Ru2Co2PtSi10 (R3m)

This crystal was built from Ru2Co2NiSi10 (R3m; itself made from CoSi2 by substitution) by replacing Ni by Pt.

Method
VASP relaxed the cell in r2SCAN, with PBE PAW potentials (Si, Co, Ru_pv, Pt), a 450 eV cutoff, Gaussian smearing of 0.1 eV. A copy was also relaxed with PBEsol (VASP) and the machine-learned potential MACE-MPA-0.

Computing times, on virtual CPUs of a shared Intel Xeon server
Method | k-points | One run
r2SCAN (VASP) | 9×9×9 | 4.3 min on 16 CPUs
PBEsol (VASP) | 9×9×9 | 2.2 min on 8 CPUs
SCAN (VASP) | 9×9×9 | 8.5 min on 8 CPUs
MACE-MPA-0 | n/a | under 1 s on 1 CPU
One run is the wall time to compute the 15-atom cell from scratch, at fixed geometry with those k-points, plus any analysis of its bands, orbitals and charges, which differs between methods.

A machine-learned potential finds that this structure, once disturbed, distorts and gains at least 16 meV per atom. The properties listed below are for a state with no moment on Co. The density of states is a broadened average over interpolated bands, and can be 20% or more from the value at the Fermi level itself. The k-mesh alone can make changes of about 3% in the density of states, so its trend here is hardly resolved.

Structure
The crystal is trigonal (R3m). Its primitive cell in POSCAR format:
Ru2Co2PtSi10
1.0
1.9066 3.3022 0
-3.8131 0 0
0 -2.2015 16.7656
Si Co Pt Ru
10 2 1 2
Direct
0.9063 0.9531 0.8594
0.2965 0.6483 0.9448
0.103 0.5515 0.6545
0.4885 0.2443 0.7328
0.2914 0.1457 0.437
0.6834 0.8417 0.5251
0.5031 0.7515 0.2546
0.8983 0.4492 0.3475
0.7177 0.3589 0.0766
0.1115 0.0557 0.1672
0.5937 0.7969 0.3906
0.8062 0.4031 0.2092
0.0092 0.0046 0.0138
0.201 0.6005 0.8015
0.3903 0.1951 0.5854

Stability
At 0 K, MACE-MPA-0 finds it unstable, with imaginary vibration in a supercell of 60 atoms (down to 88i cm⁻¹).

Properties
Property | r2SCAN | PBEsol | MACE-MPA-0
Formation energy (eV/atom) | −0.369 | −0.473 | −0.389
Volume per atom (Å³) | 14.07 | 14.04 | 14.52
Bulk modulus (GPa) | n/a | n/a | 162
Density of states within 0.4 eV of E_F (states/eV per atom) | 0.33 | 0.36 | n/a

It has no band gap in r2SCAN.